Relaxed structures: Hg4ZnS5

In Hg4ZnS5, every Zn atom was replaced by Mg or Cd. Each began in the structure of Hg4ZnS5, and the atoms and the lattice relaxed within its symmetry.

Hg4ZnS5 (R3m), relaxed in r2SCAN:
{"group": "R3m", "cell": {"a": 4.1, "c": 50.833}, "sites": [["Hg", "3a", 0, 0, 0.2039], ["Hg", "3a", 0, 0, 0.3995], ["Hg", "3a", 0, 0, 0.8016], ["Hg", "3a", 0, 0, 0.9974], ["S", "3a", 0, 0, 0.0473], ["S", "3a", 0, 0, 0.254], ["S", "3a", 0, 0, 0.4494], ["S", "3a", 0, 0, 0.6455], ["S", "3a", 0, 0, 0.8515], ["Zn", "3a", 0, 0, 0.5999]]}

Hg4MgS5 (R3m), relaxed in r2SCAN:
{"group": "R3m", "cell": {"a": 4.159, "c": 50.762}, "sites": [["Hg", "3a", 0, 0, 0.0017], ["Hg", "3a", 0, 0, 0.1994], ["Hg", "3a", 0, 0, 0.6006], ["Hg", "3a", 0, 0, 0.7978], ["Mg", "3a", 0, 0, 0.4006], ["S", "3a", 0, 0, 0.1489], ["S", "3a", 0, 0, 0.3524], ["S", "3a", 0, 0, 0.5501], ["S", "3a", 0, 0, 0.7472], ["S", "3a", 0, 0, 0.9513]]}

Hg4MgS5 (R3m), relaxed in PBEsol:
{"group": "R3m", "cell": {"a": 4.133, "c": 50.256}, "sites": [["Hg", "3a", 0, 0, 0.0017], ["Hg", "3a", 0, 0, 0.1995], ["Hg", "3a", 0, 0, 0.6007], ["Hg", "3a", 0, 0, 0.7981], ["Mg", "3a", 0, 0, 0.4007], ["S", "3a", 0, 0, 0.1489], ["S", "3a", 0, 0, 0.3519], ["S", "3a", 0, 0, 0.5501], ["S", "3a", 0, 0, 0.7473], ["S", "3a", 0, 0, 0.9511]]}

Hg4CdS5 (R3m), relaxed in r2SCAN:
{"group": "R3m", "cell": {"a": 4.187, "c": 51.201}, "sites": [["Cd", "3a", 0, 0, 0.4002], ["Hg", "3a", 0, 0, 0.0003], ["Hg", "3a", 0, 0, 0.1999], ["Hg", "3a", 0, 0, 0.6001], ["Hg", "3a", 0, 0, 0.7996], ["S", "3a", 0, 0, 0.1498], ["S", "3a", 0, 0, 0.3504], ["S", "3a", 0, 0, 0.55], ["S", "3a", 0, 0, 0.7494], ["S", "3a", 0, 0, 0.9502]]}

Hg4CdS5 (R3m), held on the lattice of Hg4ZnS5, relaxed in r2SCAN:
{"group": "R3m", "cell": {"a": 4.1, "c": 50.833}, "sites": [["Cd", "3a", 0, 0, 0.4], ["Hg", "3a", 0, 0, 0], ["Hg", "3a", 0, 0, 0.1996], ["Hg", "3a", 0, 0, 0.5998], ["Hg", "3a", 0, 0, 0.7993], ["S", "3a", 0, 0, 0.15], ["S", "3a", 0, 0, 0.3507], ["S", "3a", 0, 0, 0.5503], ["S", "3a", 0, 0, 0.7496], ["S", "3a", 0, 0, 0.9505]]}

Hg4CdS5 (R3m), held on the lattice of Hg4ZnS5, relaxed in PBEsol:
{"group": "R3m", "cell": {"a": 4.071, "c": 50.301}, "sites": [["Cd", "3a", 0, 0, 0.4001], ["Hg", "3a", 0, 0, 0.0001], ["Hg", "3a", 0, 0, 0.1997], ["Hg", "3a", 0, 0, 0.5999], ["Hg", "3a", 0, 0, 0.7993], ["S", "3a", 0, 0, 0.15], ["S", "3a", 0, 0, 0.3506], ["S", "3a", 0, 0, 0.5502], ["S", "3a", 0, 0, 0.7496], ["S", "3a", 0, 0, 0.9505]]}
